Crystal record: BaPdAgBiSb (P4/nmm)

BaPdAgBiSb was modelled from BaPdAgSb2 (P4/nmm) by making a 1 + 1 superlattice of Sb and Bi (110) planes (on the ordered crystal's own axes).

The geometry is from r2SCAN (VASP, 520 eV cutoff) under symmetry constraints. Values from PBEsol (VASP) and the machine-learned potential PET-MAD-S 1.6 follow a separate relaxation.

Computing times, on virtual CPUs of a shared Intel Xeon server
Method | k-points | One run
r2SCAN (VASP) | 7×7×3 | not given
r2SCAN (GPAW) | 7×7×3 | 9.2 min on 8 CPUs
PBEsol (VASP) | 7×7×3 | not given
v2-sregTM (VASP) | 7×7×3 | not given
TPSS (VASP) | 7×7×3 | not given
PET-MAD-S 1.6 | n/a | under 1 s on 1 CPU
One run is the wall time to compute the 10-atom cell from scratch, at fixed geometry with those k-points, plus any analysis of its bands, orbitals and charges, which differs between methods.

The density of states is a broadened average over interpolated bands, and can be 20% or more from the value at the Fermi level itself.

The crystal is tetragonal (P4/nmm). Its primitive cell in fractional coordinates:
a, b, c = 4.859, 4.859, 11.321 Å; α, β, γ = 90°, 90°, 90°
Pd 0 0.5 0.6278
Pd 0.5 0 0.3722
Ag 0 0 0
Ag 0.5 0.5 0
Bi 0 0 0.5
Bi 0.5 0.5 0.5
Sb 0 0.5 0.8628
Sb 0.5 0 0.1372
Ba 0 0.5 0.2436
Ba 0.5 0 0.7564

Property | r2SCAN | PBEsol | PET-MAD-S 1.6
Formation energy (eV/atom) | −0.691 | −0.646 | −0.700
Volume per atom (Å³) | 26.73 | 25.71 | 26.72
Bulk modulus (GPa) | n/a | n/a | 60
Density of states within 0.4 eV of E_F (states/eV per atom) | 0.37 | 0.37 | n/a

It has no band gap in r2SCAN.

At 0 K, PET-MAD-S 1.6 finds no imaginary vibration in a supercell of 40 atoms.